Relaxed structures: Ba2SrTi3O9

One point defect at a time was put into Ba2SrTi3O9: O vacancy (site 5 of 6); O vacancy (site 6 of 6). The perfect cell has 30 atoms. Its lattice was held, and the atoms relaxed.

A neutral O vacancy (site 5 of 6) in Ba2SrTi3O9 (P4mm), 30-atom cell, spin-polarized, relaxed in PBE (Quantum ESPRESSO):
29
Lattice="-3.9708 3.9708 0 -3.9708 -3.9708 0 3.9708 0 12.4249" pbc="T T T"
O -3.971 -1.985 0.333
O -5.956 0 0.358
O -1.985 0 0.358
O -3.971 1.985 0.371
Ti -3.971 0.008 0.524
Ti 0 -0.008 0.524
O -3.971 0.002 2.346
O 0 -0.002 2.346
Sr -1.985 -1.985 2.484
Sr -1.986 1.985 2.484
O -3.971 -1.985 4.319
O -5.956 0 4.325
O -1.985 0 4.325
O -3.971 1.985 4.369
Ti -3.971 -0.008 4.483
Ti 0 0.008 4.483
O -3.971 -0.046 6.403
O 0 0.046 6.403
Ba -1.98 -1.985 6.455
Ba -1.99 1.985 6.455
O 0 -1.985 8.481
O -1.985 0 8.509
O 1.985 0 8.509
Ti 0 -0.116 8.643
Ti -3.971 0.116 8.643
O -3.971 -0.086 10.491
O 0 0.086 10.491
Ba -1.977 -1.985 10.798
Ba -1.994 1.985 10.798

A neutral O vacancy (site 6 of 6) in Ba2SrTi3O9 (P4mm), 30-atom cell, spin-polarized, relaxed in PBE (Quantum ESPRESSO):
29
Lattice="-3.9708 3.9708 0 -3.9708 -3.9708 0 3.9708 0 12.4249" pbc="T T T"
O -3.971 -1.964 0.337
O -5.935 0 0.337
O -2.006 0 0.337
O -3.971 1.964 0.337
Ti 0 0 0.356
Ti -3.971 0 0.585
O 0 0 2.331
Sr -1.985 -1.985 2.432
O -3.971 0 2.402
Sr -1.985 1.985 2.432
Ti 0 0 4.28
O -3.971 -1.989 4.353
O -5.96 0 4.353
O -1.982 0 4.353
O -3.971 1.989 4.353
Ti -3.971 0 4.503
Ba -1.985 -1.985 6.465
O -3.971 0 6.464
O 0 0 6.489
Ba -1.985 1.985 6.465
Ti 0 0 8.343
O 0 -1.961 8.62
O -1.961 0 8.62
O 1.961 0 8.62
O 0 1.961 8.62
Ti -3.971 0 8.673
O -3.971 0 10.647
Ba -1.985 -1.985 10.694
Ba -1.985 1.985 10.694
